Crystal record: LiAsCO (Cmcm)

LiAsCO was derived from AgNCO (P21/m) by replacing N by As, then replacing Ag by Li.

The geometry is from rVV10 (our DFT code, 420 eV cutoff) under symmetry constraints. Values from the hybrid HSE06+D3(BJ) (our DFT code) and r2SCAN+D3(BJ) (our DFT code) follow a separate relaxation.

Computing times, on virtual CPUs of a shared AMD EPYC server
Method | k-points | One run
rVV10 (our DFT code) | 6×4×4 | 25 s on 1 CPU
r2SCAN+D3(BJ) (our DFT code) | 6×4×4 | 21 s on 1 CPU
TM (VASP) | 6×4×4 | not given
DSH (VASP) | 3×2×2 | not given
HSE06+D3(BJ) (our DFT code) | 4×3×3 | 44 s on 1 CPU
One run is the wall time to compute the 8-atom cell from scratch, at fixed geometry with those k-points, plus any analysis of its bands, orbitals and charges, which differs between methods. One run of DSH (VASP) leaves out the run for its permittivity. Semilocal runs correct the energies, forces and stresses of HSE06+D3(BJ) (our DFT code) for a coarse k-mesh, and a single run's time leaves them out.

An atom moved by 1.0 Å as the cell relaxed, so its bonds may not be those that it was built with. The cell's proportions changed by 84% as it relaxed. The formation energy's elemental references include diamond-cubic C. HSE06+D3(BJ) (our DFT code): In tests on layered crystals, this functional made a layer's own lattice about 1% too small, and put the layers about 3% too close. The HSE06+D3(BJ) k-mesh is coarse, which can put its gap about 0.05 eV off. The geometry comes from the rVV10 functional, which tends to make lattice constants too large, by up to about 3%.

The crystal is orthorhombic (Cmcm). Its primitive cell in POSCAR format:
LiAsCO
1.0
3.8314 0 -2.1878
0 6.1966 0
-3.1009 0 7.9151
C As O Li
2 2 2 2
Direct
0.2881 0.75 0.5254
0.7119 0.25 0.4746
0.7961 0.75 0.1974
0.2039 0.25 0.8026
0.6288 0.75 0.7525
0.3712 0.25 0.2475
0 0.5 0
0 0 0

At 0 K, rVV10 finds no imaginary vibration at the zone centre.

Band gap (eV): rVV10 gives 1.69, HSE06+D3(BJ) gives 2.44, r2SCAN+D3(BJ) gives 2.07
Formation energy (eV/atom): rVV10 gives −0.546, HSE06+D3(BJ) gives −0.409, r2SCAN+D3(BJ) gives −0.533
Volume per atom (Å³): rVV10 gives 18.23, HSE06+D3(BJ) gives 17.13, r2SCAN+D3(BJ) gives 17.68
Mean static permittivity: r2SCAN+D3(BJ) gives 10.4
Bulk modulus (GPa): rVV10 gives 24, HSE06+D3(BJ) gives 27, r2SCAN+D3(BJ) gives 25

In rVV10 the gap is indirect; the conduction edge is mainly C p. The hybrid DSH in the program VASP disagrees on the band gap, giving 3.57 eV.